Relaxed structures: NbCo4Al

In NbCo4Al, every Co atom was replaced by Ni, Ru, Rh or Ir. Each began in the structure of NbCo4Al, and the atoms and the lattice relaxed within its symmetry.

NbCo4Al (F-43m), relaxed in r2SCAN (our DFT code):
{"group": "F-43m", "cell": {"a": 6.58}, "sites": [["Al", "4c", 0.25, 0.25, 0.25], ["Co", "16e", 0.1237, 0.1237, 0.6237], ["Nb", "4a", 0, 0, 0]]}

NbCo4Al (F-43m), relaxed in LDA (VASP):
{"group": "F-43m", "cell": {"a": 6.513}, "sites": [["Al", "4c", 0.25, 0.25, 0.25], ["Co", "16e", 0.1239, 0.1239, 0.6239], ["Nb", "4a", 0, 0, 0]]}

NbCo4Al (F-43m), relaxed in MS-PBEl (VASP):
{"group": "F-43m", "cell": {"a": 6.577}, "sites": [["Al", "4c", 0.25, 0.25, 0.25], ["Co", "16e", 0.1239, 0.1239, 0.6239], ["Nb", "4a", 0, 0, 0]]}

NbCo4Al (F-43m), relaxed in HSE06 (our DFT code):
{"group": "F-43m", "cell": {"a": 6.55}, "sites": [["Al", "4c", 0.25, 0.25, 0.25], ["Co", "16e", 0.1233, 0.1233, 0.6233], ["Nb", "4a", 0, 0, 0]]}

NbNi4Al (F-43m), relaxed in PBEsol (our DFT code):
{"group": "F-43m", "cell": {"a": 6.618}, "sites": [["Al", "4c", 0.25, 0.25, 0.25], ["Nb", "4a", 0, 0, 0], ["Ni", "16e", 0.1249, 0.1249, 0.6249]]}

NbNi4Al (F-43m), relaxed in LDA (VASP):
{"group": "F-43m", "cell": {"a": 6.569}, "sites": [["Al", "4c", 0.25, 0.25, 0.25], ["Nb", "4a", 0, 0, 0], ["Ni", "16e", 0.1248, 0.1248, 0.6248]]}

NbNi4Al (F-43m), relaxed in MS-PBEl (VASP):
{"group": "F-43m", "cell": {"a": 6.63}, "sites": [["Al", "4c", 0.25, 0.25, 0.25], ["Nb", "4a", 0, 0, 0], ["Ni", "16e", 0.1249, 0.1249, 0.6249]]}

NbNi4Al (F-43m), relaxed in HSE06 (our DFT code):
{"group": "F-43m", "cell": {"a": 6.628}, "sites": [["Al", "4c", 0.25, 0.25, 0.25], ["Nb", "4a", 0, 0, 0], ["Ni", "16e", 0.1252, 0.1252, 0.6252]]}

NbRu4Al (F-43m), unstable to distortion according to a learned potential, relaxed in PBEsol (our DFT code):
{"group": "F-43m", "cell": {"a": 7.1}, "sites": [["Al", "4c", 0.25, 0.25, 0.25], ["Nb", "4a", 0, 0, 0], ["Ru", "16e", 0.1243, 0.1243, 0.6243]]}

NbRu4Al (F-43m), unstable to distortion according to a learned potential, relaxed in LDA (VASP):
{"group": "F-43m", "cell": {"a": 7.06}, "sites": [["Al", "4c", 0.25, 0.25, 0.25], ["Nb", "4a", 0, 0, 0], ["Ru", "16e", 0.1243, 0.1243, 0.6243]]}

NbRu4Al (F-43m), unstable to distortion according to a learned potential, relaxed in MS-PBEl (VASP):
{"group": "F-43m", "cell": {"a": 7.129}, "sites": [["Al", "4c", 0.25, 0.25, 0.25], ["Nb", "4a", 0, 0, 0], ["Ru", "16e", 0.1243, 0.1243, 0.6243]]}

NbRu4Al (F-43m), unstable to distortion according to a learned potential, relaxed in HSE06 (our DFT code):
{"group": "F-43m", "cell": {"a": 7.09}, "sites": [["Al", "4c", 0.25, 0.25, 0.25], ["Nb", "4a", 0, 0, 0], ["Ru", "16e", 0.124, 0.124, 0.624]]}

NbRh4Al (F-43m), unstable to distortion according to a learned potential, relaxed in PBEsol (our DFT code):
{"group": "F-43m", "cell": {"a": 7.114}, "sites": [["Al", "4c", 0.25, 0.25, 0.25], ["Nb", "4a", 0, 0, 0], ["Rh", "16e", 0.1244, 0.1244, 0.6244]]}

NbRh4Al (F-43m), unstable to distortion according to a learned potential, relaxed in LDA (VASP):
{"group": "F-43m", "cell": {"a": 7.073}, "sites": [["Al", "4c", 0.25, 0.25, 0.25], ["Nb", "4a", 0, 0, 0], ["Rh", "16e", 0.1244, 0.1244, 0.6244]]}

NbRh4Al (F-43m), unstable to distortion according to a learned potential, relaxed in MS-PBEl (VASP):
{"group": "F-43m", "cell": {"a": 7.142}, "sites": [["Al", "4c", 0.25, 0.25, 0.25], ["Nb", "4a", 0, 0, 0], ["Rh", "16e", 0.1244, 0.1244, 0.6244]]}

NbRh4Al (F-43m), unstable to distortion according to a learned potential, relaxed in HSE06 (our DFT code):
{"group": "F-43m", "cell": {"a": 7.112}, "sites": [["Al", "4c", 0.25, 0.25, 0.25], ["Nb", "4a", 0, 0, 0], ["Rh", "16e", 0.1243, 0.1243, 0.6243]]}

NbIr4Al (F-43m), unstable to distortion according to a learned potential, relaxed in PBEsol (our DFT code):
{"group": "F-43m", "cell": {"a": 7.22}, "sites": [["Al", "4c", 0.25, 0.25, 0.25], ["Ir", "16e", 0.1245, 0.1245, 0.6245], ["Nb", "4a", 0, 0, 0]]}

NbIr4Al (F-43m), unstable to distortion according to a learned potential, relaxed in LDA (VASP):
{"group": "F-43m", "cell": {"a": 7.207}, "sites": [["Al", "4c", 0.25, 0.25, 0.25], ["Ir", "16e", 0.1245, 0.1245, 0.6245], ["Nb", "4a", 0, 0, 0]]}

NbIr4Al (F-43m), unstable to distortion according to a learned potential, relaxed in MS-PBEl (VASP):
{"group": "F-43m", "cell": {"a": 7.214}, "sites": [["Al", "4c", 0.25, 0.25, 0.25], ["Ir", "16e", 0.1244, 0.1244, 0.6244], ["Nb", "4a", 0, 0, 0]]}

NbIr4Al (F-43m), unstable to distortion according to a learned potential, relaxed in HSE06 (our DFT code):
{"group": "F-43m", "cell": {"a": 7.217}, "sites": [["Al", "4c", 0.25, 0.25, 0.25], ["Ir", "16e", 0.1243, 0.1243, 0.6243], ["Nb", "4a", 0, 0, 0]]}

NbRh4Al (F-43m), held on the lattice of NbCo4Al, relaxed in r2SCAN (our DFT code):
{"group": "F-43m", "cell": {"a": 6.58}, "sites": [["Al", "4c", 0.25, 0.25, 0.25], ["Nb", "4a", 0, 0, 0], ["Rh", "16e", 0.1245, 0.1245, 0.6245]]}

NbRh4Al (F-43m), held on the lattice of NbCo4Al, relaxed in PBEsol (our DFT code):
{"group": "F-43m", "cell": {"a": 6.562}, "sites": [["Al", "4c", 0.25, 0.25, 0.25], ["Nb", "4a", 0, 0, 0], ["Rh", "16e", 0.1245, 0.1245, 0.6245]]}

NbRh4Al (F-43m), held on the lattice of NbCo4Al, relaxed in LDA (VASP):
{"group": "F-43m", "cell": {"a": 6.513}, "sites": [["Al", "4c", 0.25, 0.25, 0.25], ["Nb", "4a", 0, 0, 0], ["Rh", "16e", 0.1245, 0.1245, 0.6245]]}

NbRh4Al (F-43m), held on the lattice of NbCo4Al, relaxed in MS-PBEl (VASP):
{"group": "F-43m", "cell": {"a": 6.577}, "sites": [["Al", "4c", 0.25, 0.25, 0.25], ["Nb", "4a", 0, 0, 0], ["Rh", "16e", 0.1245, 0.1245, 0.6245]]}

NbRh4Al (F-43m), held on the lattice of NbCo4Al, relaxed in HSE06 (our DFT code):
{"group": "F-43m", "cell": {"a": 6.55}, "sites": [["Al", "4c", 0.25, 0.25, 0.25], ["Nb", "4a", 0, 0, 0], ["Rh", "16e", 0.1245, 0.1245, 0.6245]]}
